Relaxed structures: TiZr2TaSi4

A uniaxial stress strained TiZr2TaSi4 along [010]. Positive strain is tensile. Indices refer to the conventional cell of the ordered crystal (Pmm2). The atoms and the rest of the lattice relaxed, so that the only stress is the imposed one.

TiZr2TaSi4 (Pmm2), unstable to distortion according to a learned potential, relaxed in PBE (Quantum ESPRESSO):
{"group": "Pmm2", "cell": {"a": 3.755, "b": 7.602, "c": 4.675}, "sites": [["Si", "2g", 0, 0.2396, 0.5518], ["Si", "2h", 0.5, 0.2344, 0.051], ["Ta", "1c", 0.5, 0, 0.5491], ["Ti", "1a", 0, 0, 0.0492], ["Zr", "1b", 0, 0.5, 0.051], ["Zr", "1d", 0.5, 0.5, 0.5509]]}

TiZr2TaSi4 (Pmm2), +0.8% uniaxial strain along [010], relaxed in PBE (Quantum ESPRESSO):
{"group": "Pmm2", "cell": {"a": 3.74, "b": 7.663, "c": 4.66}, "sites": [["Si", "2g", 0, 0.2395, 0.5517], ["Si", "2h", 0.5, 0.2344, 0.051], ["Ta", "1c", 0.5, 0, 0.5493], ["Ti", "1a", 0, 0, 0.0493], ["Zr", "1b", 0, 0.5, 0.0509], ["Zr", "1d", 0.5, 0.5, 0.5509]]}

TiZr2TaSi4 (Pmm2), +1.6% uniaxial strain along [010], relaxed in PBE (Quantum ESPRESSO):
{"group": "Pmm2", "cell": {"a": 3.725, "b": 7.724, "c": 4.647}, "sites": [["Si", "2g", 0, 0.2394, 0.5517], ["Si", "2h", 0.5, 0.2345, 0.0508], ["Ta", "1c", 0.5, 0, 0.5487], ["Ti", "1a", 0, 0, 0.0488], ["Zr", "1b", 0, 0.5, 0.0517], ["Zr", "1d", 0.5, 0.5, 0.5517]]}

TiZr2TaSi4 (Pmm2), +2.4% uniaxial strain along [010], relaxed in PBE (Quantum ESPRESSO):
{"group": "Pmm2", "cell": {"a": 3.71, "b": 7.785, "c": 4.635}, "sites": [["Si", "2g", 0, 0.2393, 0.5519], ["Si", "2h", 0.5, 0.2345, 0.0513], ["Ta", "1c", 0.5, 0, 0.5494], ["Ti", "1a", 0, 0, 0.0494], ["Zr", "1b", 0, 0.5, 0.0504], ["Zr", "1d", 0.5, 0.5, 0.5503]]}

TiZr2TaSi4 (Pmm2), +2.4% uniaxial strain along [010], other dimensions held, relaxed in PBE (Quantum ESPRESSO):
{"group": "Pmm2", "cell": {"a": 3.755, "b": 7.785, "c": 4.675}, "sites": [["Si", "2g", 0, 0.239, 0.5518], ["Si", "2h", 0.5, 0.2343, 0.0512], ["Ta", "1c", 0.5, 0, 0.5484], ["Ti", "1a", 0, 0, 0.0485], ["Zr", "1b", 0, 0.5, 0.0515], ["Zr", "1d", 0.5, 0.5, 0.5516]]}
